Relaxed structures: Ir

A uniaxial stress strained pure Ir along [110]. Positive strain is tensile. The atoms and the rest of the lattice relaxed, so that the only stress is the imposed one.

Ir (Fm-3m), -0.8% uniaxial strain along [110], relaxed in r2SCAN (our DFT code):
{"group": "Immm", "cell": {"a": 2.696, "b": 2.72, "c": 3.856}, "sites": [["Ir", "2a", 0, 0, 0]]}

Ir (Fm-3m), -0.8% uniaxial strain along [110], relaxed in PBEsol (our DFT code):
{"group": "Immm", "cell": {"a": 2.687, "b": 2.71, "c": 3.842}, "sites": [["Ir", "2a", 0, 0, 0]]}

Ir (Fm-3m), -0.8% uniaxial strain along [110], relaxed in vdW-DF-cx (VASP):
{"group": "Immm", "cell": {"a": 2.697, "b": 2.72, "c": 3.857}, "sites": [["Ir", "2a", 0, 0, 0]]}

Ir (Fm-3m), -0.8% uniaxial strain along [110], relaxed in rMS-RPBEl (VASP):
{"group": "Immm", "cell": {"a": 2.683, "b": 2.706, "c": 3.836}, "sites": [["Ir", "2a", 0, 0, 0]]}

Ir (Fm-3m), -0.8% uniaxial strain along [110], relaxed in r2SCAN+rVV10 (VASP):
{"group": "Immm", "cell": {"a": 2.698, "b": 2.721, "c": 3.858}, "sites": [["Ir", "2a", 0, 0, 0]]}

Ir (Fm-3m), -0.8% uniaxial strain along [110], relaxed in LDA (SIESTA):
{"group": "Immm", "cell": {"a": 2.668, "b": 2.691, "c": 3.818}, "sites": [["Ir", "2a", 0, 0, 0]]}

Ir (Fm-3m), +0.8% uniaxial strain along [110], relaxed in r2SCAN (our DFT code):
{"group": "Immm", "cell": {"a": 2.716, "b": 2.74, "c": 3.833}, "sites": [["Ir", "2a", 0, 0, 0]]}

Ir (Fm-3m), +0.8% uniaxial strain along [110], relaxed in PBEsol (our DFT code):
{"group": "Immm", "cell": {"a": 2.707, "b": 2.73, "c": 3.818}, "sites": [["Ir", "2a", 0, 0, 0]]}

Ir (Fm-3m), +0.8% uniaxial strain along [110], relaxed in vdW-DF-cx (VASP):
{"group": "Immm", "cell": {"a": 2.717, "b": 2.741, "c": 3.833}, "sites": [["Ir", "2a", 0, 0, 0]]}

Ir (Fm-3m), +0.8% uniaxial strain along [110], relaxed in rMS-RPBEl (VASP):
{"group": "Immm", "cell": {"a": 2.703, "b": 2.726, "c": 3.813}, "sites": [["Ir", "2a", 0, 0, 0]]}

Ir (Fm-3m), +0.8% uniaxial strain along [110], relaxed in r2SCAN+rVV10 (VASP):
{"group": "Immm", "cell": {"a": 2.718, "b": 2.741, "c": 3.834}, "sites": [["Ir", "2a", 0, 0, 0]]}

Ir (Fm-3m), +0.8% uniaxial strain along [110], relaxed in LDA (SIESTA):
{"group": "Immm", "cell": {"a": 2.689, "b": 2.711, "c": 3.792}, "sites": [["Ir", "2a", 0, 0, 0]]}

Ir (Fm-3m), +1.6% uniaxial strain along [110], relaxed in r2SCAN (our DFT code):
{"group": "Immm", "cell": {"a": 2.715, "b": 2.762, "c": 3.821}, "sites": [["Ir", "2a", 0, 0, 0]]}

Ir (Fm-3m), +1.6% uniaxial strain along [110], relaxed in PBEsol (our DFT code):
{"group": "Immm", "cell": {"a": 2.705, "b": 2.752, "c": 3.807}, "sites": [["Ir", "2a", 0, 0, 0]]}

Ir (Fm-3m), +1.6% uniaxial strain along [110], relaxed in vdW-DF-cx (VASP):
{"group": "Immm", "cell": {"a": 2.716, "b": 2.762, "c": 3.821}, "sites": [["Ir", "2a", 0, 0, 0]]}

Ir (Fm-3m), +1.6% uniaxial strain along [110], relaxed in rMS-RPBEl (VASP):
{"group": "Immm", "cell": {"a": 2.701, "b": 2.748, "c": 3.802}, "sites": [["Ir", "2a", 0, 0, 0]]}

Ir (Fm-3m), +1.6% uniaxial strain along [110], relaxed in r2SCAN+rVV10 (VASP):
{"group": "Immm", "cell": {"a": 2.716, "b": 2.763, "c": 3.823}, "sites": [["Ir", "2a", 0, 0, 0]]}

Ir (Fm-3m), +1.6% uniaxial strain along [110], relaxed in LDA (SIESTA):
{"group": "Immm", "cell": {"a": 2.689, "b": 2.733, "c": 3.779}, "sites": [["Ir", "2a", 0, 0, 0]]}

Ir (Fm-3m), +1.6% uniaxial strain along [110], other dimensions held, relaxed in r2SCAN (our DFT code):
{"group": "Immm", "cell": {"a": 2.718, "b": 2.762, "c": 3.844}, "sites": [["Ir", "2a", 0, 0, 0]]}

Ir (Fm-3m), +1.6% uniaxial strain along [110], other dimensions held, relaxed in PBEsol (our DFT code):
{"group": "Immm", "cell": {"a": 2.708, "b": 2.752, "c": 3.83}, "sites": [["Ir", "2a", 0, 0, 0]]}

Ir (Fm-3m), +1.6% uniaxial strain along [110], other dimensions held, relaxed in vdW-DF-cx (VASP):
{"group": "Immm", "cell": {"a": 2.719, "b": 2.762, "c": 3.845}, "sites": [["Ir", "2a", 0, 0, 0]]}

Ir (Fm-3m), +1.6% uniaxial strain along [110], other dimensions held, relaxed in rMS-RPBEl (VASP):
{"group": "Immm", "cell": {"a": 2.704, "b": 2.748, "c": 3.825}, "sites": [["Ir", "2a", 0, 0, 0]]}

Ir (Fm-3m), +1.6% uniaxial strain along [110], other dimensions held, relaxed in r2SCAN+rVV10 (VASP):
{"group": "Immm", "cell": {"a": 2.72, "b": 2.763, "c": 3.846}, "sites": [["Ir", "2a", 0, 0, 0]]}

Ir (Fm-3m), +1.6% uniaxial strain along [110], other dimensions held, relaxed in LDA (SIESTA):
{"group": "Immm", "cell": {"a": 2.69, "b": 2.733, "c": 3.804}, "sites": [["Ir", "2a", 0, 0, 0]]}
